Relaxed structures: WPd12

One point defect at a time was put into WPd12: Pd vacancy; W-on-Pd antisite; C interstitial. The perfect cell has 26 atoms. Its lattice was held, and the atoms relaxed.

A neutral Pd vacancy in WPd12 (Im-3), 26-atom cell, relaxed in r2SCAN:
25
Lattice="0 -7.3856 0 0 0 7.3856 -7.3856 0 0" pbc="T T T"
W -7.353 -7.38 0
Pd -5.08 -6.042 0
Pd -5.141 -1.365 0
Pd -2.277 -1.217 0
Pd -0.045 -5.137 1.333
Pd -5.059 -3.709 1.427
Pd -2.338 -3.703 1.392
Pd -0.022 -2.273 1.352
Pd -1.349 -7.364 2.24
Pd -6.016 -7.384 2.27
Pd -3.651 -5.965 2.306
Pd -3.69 -1.434 2.33
Pd -5.955 -5.068 3.693
Pd -1.415 -5.044 3.693
W -3.692 -3.715 3.693
Pd -5.967 -2.347 3.693
Pd -1.444 -2.328 3.693
Pd -6.016 -7.384 5.115
Pd -1.349 -7.364 5.146
Pd -3.651 -5.965 5.079
Pd -3.69 -1.434 5.056
Pd -5.059 -3.709 5.958
Pd -2.338 -3.703 5.994
Pd -0.022 -2.273 6.034
Pd -0.045 -5.137 6.052

A neutral Pd vacancy in WPd12 (Im-3), 26-atom cell, relaxed in PBEsol:
25
Lattice="0 -7.3281 0 0 0 7.3281 -7.3281 0 0" pbc="T T T"
W -7.306 -7.316 0
Pd -5.035 -5.996 0
Pd -5.098 -1.355 0
Pd -2.268 -1.218 0
Pd -0.04 -5.087 1.328
Pd -0.021 -2.259 1.342
Pd -5.019 -3.68 1.41
Pd -2.318 -3.675 1.375
Pd -1.339 -7.309 2.231
Pd -5.969 -7.326 2.257
Pd -3.623 -5.926 2.285
Pd -3.661 -1.418 2.311
Pd -5.914 -5.028 3.664
Pd -1.401 -5.007 3.664
W -3.662 -3.687 3.664
Pd -5.927 -2.328 3.664
Pd -1.426 -2.309 3.664
Pd -3.623 -5.926 5.043
Pd -3.661 -1.418 5.017
Pd -5.969 -7.326 5.071
Pd -1.339 -7.309 5.097
Pd -5.019 -3.68 5.918
Pd -0.04 -5.087 6
Pd -2.318 -3.675 5.953
Pd -0.021 -2.259 5.986

A neutral W-on-Pd antisite in WPd12 (Im-3), 26-atom cell, relaxed in r2SCAN:
26
Lattice="0 -7.3856 0 0 0 7.3856 -7.3856 0 0" pbc="T T T"
Pd -5.052 -6.019 0
W -2.282 -5.981 0
Pd -5.111 -1.385 0
Pd -2.306 -1.269 0
W -0.002 -0.008 0
Pd -0.002 -5.122 1.352
Pd -5.055 -3.702 1.44
Pd -2.32 -3.726 1.371
Pd -0.017 -2.266 1.361
Pd -1.361 -7.368 2.258
Pd -3.664 -5.982 2.298
Pd -3.697 -1.444 2.326
Pd -6.021 0.001 2.257
Pd -5.945 -5.065 3.693
Pd -1.449 -5.04 3.693
W -3.707 -3.665 3.693
Pd -5.972 -2.337 3.693
Pd -1.452 -2.332 3.693
Pd -1.361 -7.368 5.128
Pd -3.664 -5.982 5.088
Pd -3.697 -1.444 5.059
Pd -6.021 0.001 5.129
Pd -5.055 -3.702 5.946
Pd -0.002 -5.122 6.033
Pd -2.32 -3.726 6.015
Pd -0.017 -2.266 6.025

A neutral W-on-Pd antisite in WPd12 (Im-3), 26-atom cell, relaxed in PBEsol:
26
Lattice="0 -7.3281 0 0 0 7.3281 -7.3281 0 0" pbc="T T T"
Pd -5.011 -5.964 0
W -2.303 -5.93 0
Pd -5.064 -1.365 0
Pd -2.275 -1.268 0
W -7.31 -0.023 0
Pd -0.002 -5.086 1.339
Pd -5.018 -3.668 1.422
Pd -2.306 -3.692 1.363
Pd -0.014 -2.261 1.351
Pd -1.346 -7.308 2.241
Pd -5.972 -0.005 2.249
Pd -3.645 -5.939 2.292
Pd -3.663 -1.422 2.31
Pd -5.914 -5.022 3.664
Pd -1.427 -5 3.664
W -3.676 -3.639 3.664
Pd -5.93 -2.322 3.664
Pd -1.432 -2.308 3.664
Pd -3.645 -5.939 5.036
Pd -3.663 -1.422 5.018
Pd -1.346 -7.308 5.087
Pd -5.972 -0.005 5.079
Pd -5.018 -3.668 5.906
Pd -0.002 -5.086 5.989
Pd -2.306 -3.692 5.966
Pd -0.014 -2.261 5.977

A neutral C interstitial in WPd12 (Im-3), 26-atom cell, relaxed in r2SCAN:
{"group": "Pmm2", "cell": {"a": 7.386, "b": 7.386, "c": 7.386}, "sites": [["C", "1c", 0.5, 0, 0.9068], ["Pd", "2e", 0.1774, 0, 0.6898], ["Pd", "2e", 0.185, 0, 0.3073], ["Pd", "2f", 0.3154, 0.5, 0.1917], ["Pd", "2f", 0.3173, 0.5, 0.8035], ["Pd", "2g", 0, 0.3057, 0.1845], ["Pd", "2g", 0, 0.3091, 0.818], ["Pd", "2h", 0.5, 0.1836, 0.6809], ["Pd", "2h", 0.5, 0.1962, 0.319], ["Pd", "4i", 0.1928, 0.3168, 0.5003], ["Pd", "4i", 0.3076, 0.1832, 0.9991], ["W", "1a", 0, 0, 0.0029], ["W", "1d", 0.5, 0.5, 0.4983]]}

A neutral C interstitial in WPd12 (Im-3), 26-atom cell, relaxed in PBEsol:
{"group": "Pmm2", "cell": {"a": 7.328, "b": 7.328, "c": 7.328}, "sites": [["C", "1c", 0.5, 0, 0.9059], ["Pd", "2e", 0.178, 0, 0.6892], ["Pd", "2e", 0.1848, 0, 0.3084], ["Pd", "2f", 0.3155, 0.5, 0.1912], ["Pd", "2f", 0.3169, 0.5, 0.8047], ["Pd", "2g", 0, 0.3069, 0.1848], ["Pd", "2g", 0, 0.3097, 0.8176], ["Pd", "2h", 0.5, 0.1841, 0.6807], ["Pd", "2h", 0.5, 0.1949, 0.3184], ["Pd", "4i", 0.192, 0.3168, 0.5002], ["Pd", "4i", 0.3078, 0.1836, 0.9993], ["W", "1a", 0, 0, 0.0027], ["W", "1d", 0.5, 0.5, 0.4986]]}
